Relaxed structures: Mg3La3Pt2Pd

In Mg3La3Pt2Pd, every Pd atom was replaced by Li, Ni, Zn or Ag. Each began in the structure of Mg3La3Pt2Pd, and the atoms and the lattice relaxed within its symmetry.

Mg3La3Pt2Li (P-62m), relaxed in PBEsol (VASP):
{"group": "P-62m", "cell": {"a": 7.746, "c": 4.09}, "sites": [["La", "3f", 0, 0.4256, 0], ["Li", "1a", 0, 0, 0], ["Mg", "3g", 0, 0.7521, 0.5], ["Pt", "2d", "1/3", "2/3", 0.5]]}

Mg3La3Pt2Ni (P-62m), relaxed in PBEsol (VASP):
{"group": "P-62m", "cell": {"a": 7.537, "c": 4.09}, "sites": [["La", "3f", 0, 0.412, 0], ["Mg", "3g", 0, 0.7654, 0.5], ["Ni", "1a", 0, 0, 0], ["Pt", "2d", "1/3", "2/3", 0.5]]}

Mg3La3Pt2Zn (P-62m), relaxed in PBEsol (VASP):
{"group": "P-62m", "cell": {"a": 7.549, "c": 4.207}, "sites": [["La", "3f", 0, 0.4207, 0], ["Mg", "3g", 0, 0.7578, 0.5], ["Pt", "2d", "1/3", "2/3", 0.5], ["Zn", "1a", 0, 0, 0]]}

Mg3La3Pt2Ag (P-62m), relaxed in PBEsol (VASP):
{"group": "P-62m", "cell": {"a": 7.672, "c": 4.126}, "sites": [["Ag", "1a", 0, 0, 0], ["La", "3f", 0, 0.423, 0], ["Mg", "3g", 0, 0.7555, 0.5], ["Pt", "2d", "1/3", "2/3", 0.5]]}
